Relaxed structures: WSiC2

In WSiC2, one W atom in 8 (site 1 of 2) was replaced by Nb or Sb. All runs used one cell of 32 atoms, in which the atoms and the lattice relaxed.

Nb substituting for W (site 1 of 2) in WSiC2 (P3m1), 1 in 8, relaxed in PBEsol (Quantum ESPRESSO):
{"group": "P3m1", "cell": {"a": 6.223, "c": 11.015}, "sites": [["C", "1a", 0, 0, 0.2299], ["C", "1b", "1/3", "2/3", 0.5229], ["C", "1b", "1/3", "2/3", 0.9997], ["C", "1c", "2/3", "1/3", 0.7775], ["C", "3d", 0.0004, 0.5002, 0.2307], ["C", "3d", 0.1606, 0.3212, 0.7747], ["C", "3d", 0.3335, 0.1667, 0.0028], ["C", "3d", 0.3509, 0.1755, 0.5024], ["Nb", "1a", 0, 0, 0.4235], ["Si", "1b", "1/3", "2/3", 0.1774], ["Si", "1c", "2/3", "1/3", 0.9492], ["Si", "3d", 0.1656, 0.3312, 0.9481], ["Si", "3d", 0.3331, 0.1666, 0.1774], ["W", "1b", "1/3", "2/3", 0.7007], ["W", "3d", 0.0162, 0.5081, 0.4221], ["W", "3d", 0.3407, 0.1703, 0.6842]]}

Sb substituting for W (site 1 of 2) in WSiC2 (P3m1), 1 in 8, relaxed in PBEsol (Quantum ESPRESSO):
32
Lattice="6.2235 -0.0028 0.0116 -3.1141 5.3886 -0.0157 0.0209 -0.0206 11.114" pbc="T T T"
C -1.546 4.464 0.05
C 3.133 1.786 0.061
C 1.575 4.47 0.055
Si -0.014 1.797 1.895
Si 3.155 1.796 1.962
Si -1.544 4.442 1.95
Si 1.569 4.475 1.986
C 1.575 0.88 2.408
C 4.692 0.889 2.597
C 0.012 3.565 2.582
C 3.12 3.578 2.611
Sb 1.273 1.065 4.504
W -0.068 3.569 4.739
W 3.161 3.552 4.745
W 4.656 0.968 4.756
C 1.547 4.496 5.528
C 3.027 1.781 5.63
C -1.593 4.575 5.597
C -0.311 1.985 5.998
W 3.184 1.709 7.637
W -1.457 4.453 7.611
W 1.487 4.523 7.571
W 0.013 1.773 7.853
C 1.688 2.719 8.605
C 3.149 5.231 8.603
C 4.629 2.706 8.678
C 0.003 5.364 8.704
Si 1.618 2.668 10.519
Si 4.689 2.664 10.549
Si 3.15 5.319 10.519
Si 0.034 5.349 10.579
C 0.039 1.757 11.084
